Relaxed structures: Cd5HgO6

Biaxial strain was applied to Cd5HgO6 in the (001) plane. Positive strain is tensile. Indices refer to the conventional cell of the ordered crystal (C2/m). On the cubic axes of the simpler crystal in which Cd and Hg aren't told apart, (001) is of the type {111}. The atoms and the rest of the lattice relaxed, so that the only stress is the imposed one.

Cd5HgO6 (C2/m), relaxed in r2SCAN (VASP):
{"group": "C2/m", "cell": {"a": 5.828, "b": 10.071, "c": 5.826, "beta": 109.73}, "sites": [["Cd", "2d", 0, 0.5, 0.5], ["Cd", "4g", 0, 0.3333, 0], ["Cd", "4h", 0, 0.1652, 0.5], ["Hg", "2a", 0, 0, 0], ["O", "4i", 0.2424, 0.5, 0.2578], ["O", "8j", 0.2456, 0.3292, 0.7472]]}

Cd5HgO6 (C2/m), relaxed in PBEsol (VASP):
{"group": "C2/m", "cell": {"a": 5.805, "b": 10.029, "c": 5.805, "beta": 109.77}, "sites": [["Cd", "2d", 0, 0.5, 0.5], ["Cd", "4g", 0, 0.3333, 0], ["Cd", "4h", 0, 0.1652, 0.5], ["Hg", "2a", 0, 0, 0], ["O", "4i", 0.2425, 0.5, 0.2578], ["O", "8j", 0.246, 0.3294, 0.7474]]}

Cd5HgO6 (C2/m), relaxed in optB88-vdW (SIESTA):
{"group": "C2/m", "cell": {"a": 5.832, "b": 10.087, "c": 5.831, "beta": 109.58}, "sites": [["Cd", "2d", 0, 0.5, 0.5], ["Cd", "4g", 0, 0.3333, 0], ["Cd", "4h", 0, 0.1658, 0.5], ["Hg", "2a", 0, 0, 0], ["O", "4i", 0.2436, 0.5, 0.2567], ["O", "8j", 0.2457, 0.3296, 0.7472]]}

Cd5HgO6 (C2/m), -0.8% biaxial strain in the (001) plane, relaxed in r2SCAN (VASP):
{"group": "C2/m", "cell": {"a": 5.781, "b": 9.991, "c": 5.865, "beta": 109.4}, "sites": [["Cd", "2d", 0, 0.5, 0.5], ["Cd", "4g", 0, 0.3333, 0], ["Cd", "4h", 0, 0.1652, 0.5], ["Hg", "2a", 0, 0, 0], ["O", "4i", 0.2426, 0.5, 0.2576], ["O", "8j", 0.2455, 0.3292, 0.747]]}

Cd5HgO6 (C2/m), -0.8% biaxial strain in the (001) plane, relaxed in PBEsol (VASP):
{"group": "C2/m", "cell": {"a": 5.759, "b": 9.948, "c": 5.847, "beta": 109.43}, "sites": [["Cd", "2d", 0, 0.5, 0.5], ["Cd", "4g", 0, 0.3334, 0], ["Cd", "4h", 0, 0.1652, 0.5], ["Hg", "2a", 0, 0, 0], ["O", "4i", 0.2427, 0.5, 0.2576], ["O", "8j", 0.2459, 0.3294, 0.7472]]}

Cd5HgO6 (C2/m), -0.8% biaxial strain in the (001) plane, relaxed in optB88-vdW (SIESTA):
{"group": "C2/m", "cell": {"a": 5.784, "b": 10.006, "c": 5.872, "beta": 109.3}, "sites": [["Cd", "2d", 0, 0.5, 0.5], ["Cd", "4g", 0, 0.3334, 0], ["Cd", "4h", 0, 0.1659, 0.5], ["Hg", "2a", 0, 0, 0], ["O", "4i", 0.2436, 0.5, 0.2565], ["O", "8j", 0.2458, 0.3297, 0.7471]]}

Cd5HgO6 (C2/m), +0.8% biaxial strain in the (001) plane, relaxed in r2SCAN (VASP):
{"group": "C2/m", "cell": {"a": 5.874, "b": 10.153, "c": 5.785, "beta": 110.05}, "sites": [["Cd", "2d", 0, 0.5, 0.5], ["Cd", "4g", 0, 0.3333, 0], ["Cd", "4h", 0, 0.1652, 0.5], ["Hg", "2a", 0, 0, 0], ["O", "4i", 0.2423, 0.5, 0.258], ["O", "8j", 0.2456, 0.3292, 0.7473]]}

Cd5HgO6 (C2/m), +0.8% biaxial strain in the (001) plane, relaxed in PBEsol (VASP):
{"group": "C2/m", "cell": {"a": 5.851, "b": 10.109, "c": 5.763, "beta": 110.11}, "sites": [["Cd", "2d", 0, 0.5, 0.5], ["Cd", "4g", 0, 0.3333, 0], ["Cd", "4h", 0, 0.1651, 0.5], ["Hg", "2a", 0, 0, 0], ["O", "4i", 0.2422, 0.5, 0.258], ["O", "8j", 0.2462, 0.3294, 0.7476]]}

Cd5HgO6 (C2/m), +0.8% biaxial strain in the (001) plane, relaxed in optB88-vdW (SIESTA):
{"group": "C2/m", "cell": {"a": 5.878, "b": 10.167, "c": 5.79, "beta": 109.91}, "sites": [["Cd", "2d", 0, 0.5, 0.5], ["Cd", "4g", 0, 0.3333, 0], ["Cd", "4h", 0, 0.1659, 0.5], ["Hg", "2a", 0, 0, 0], ["O", "4i", 0.2436, 0.5, 0.2569], ["O", "8j", 0.2458, 0.3296, 0.7474]]}

Cd5HgO6 (C2/m), +1.6% biaxial strain in the (001) plane, relaxed in r2SCAN (VASP):
{"group": "C2/m", "cell": {"a": 5.921, "b": 10.233, "c": 5.745, "beta": 110.39}, "sites": [["Cd", "2d", 0, 0.5, 0.5], ["Cd", "4g", 0, 0.3332, 0], ["Cd", "4h", 0, 0.1651, 0.5], ["Hg", "2a", 0, 0, 0], ["O", "4i", 0.242, 0.5, 0.2582], ["O", "8j", 0.2457, 0.3292, 0.7475]]}

Cd5HgO6 (C2/m), +1.6% biaxial strain in the (001) plane, relaxed in PBEsol (VASP):
{"group": "C2/m", "cell": {"a": 5.898, "b": 10.189, "c": 5.721, "beta": 110.45}, "sites": [["Cd", "2d", 0, 0.5, 0.5], ["Cd", "4g", 0, 0.3333, 0], ["Cd", "4h", 0, 0.1651, 0.5], ["Hg", "2a", 0, 0, 0], ["O", "4i", 0.2421, 0.5, 0.2582], ["O", "8j", 0.2463, 0.3293, 0.7477]]}

Cd5HgO6 (C2/m), +1.6% biaxial strain in the (001) plane, relaxed in optB88-vdW (SIESTA):
{"group": "C2/m", "cell": {"a": 5.924, "b": 10.248, "c": 5.75, "beta": 110.25}, "sites": [["Cd", "2d", 0, 0.5, 0.5], ["Cd", "4g", 0, 0.3333, 0], ["Cd", "4h", 0, 0.1658, 0.5], ["Hg", "2a", 0, 0, 0], ["O", "4i", 0.2433, 0.5, 0.257], ["O", "8j", 0.2459, 0.3296, 0.7476]]}

Cd5HgO6 (C2/m), +1.6% biaxial strain in the (001) plane, other dimensions held, relaxed in r2SCAN (VASP):
{"group": "C2/m", "cell": {"a": 5.921, "b": 10.233, "c": 5.836, "beta": 110.01}, "sites": [["Cd", "2d", 0, 0.5, 0.5], ["Cd", "4g", 0, 0.3333, 0], ["Cd", "4h", 0, 0.1653, 0.5], ["Hg", "2a", 0, 0, 0], ["O", "4i", 0.2421, 0.5, 0.2586], ["O", "8j", 0.2458, 0.3291, 0.7476]]}

Cd5HgO6 (C2/m), +1.6% biaxial strain in the (001) plane, other dimensions held, relaxed in PBEsol (VASP):
{"group": "C2/m", "cell": {"a": 5.898, "b": 10.189, "c": 5.816, "beta": 110.06}, "sites": [["Cd", "2d", 0, 0.5, 0.5], ["Cd", "4g", 0, 0.3334, 0], ["Cd", "4h", 0, 0.1653, 0.5], ["Hg", "2a", 0, 0, 0], ["O", "4i", 0.2419, 0.5, 0.2586], ["O", "8j", 0.2467, 0.3293, 0.7479]]}

Cd5HgO6 (C2/m), +1.6% biaxial strain in the (001) plane, other dimensions held, relaxed in optB88-vdW (SIESTA):
{"group": "C2/m", "cell": {"a": 5.924, "b": 10.248, "c": 5.84, "beta": 109.87}, "sites": [["Cd", "2d", 0, 0.5, 0.5], ["Cd", "4g", 0, 0.3333, 0], ["Cd", "4h", 0, 0.1659, 0.5], ["Hg", "2a", 0, 0, 0], ["O", "4i", 0.2435, 0.5, 0.2573], ["O", "8j", 0.2457, 0.3296, 0.7478]]}
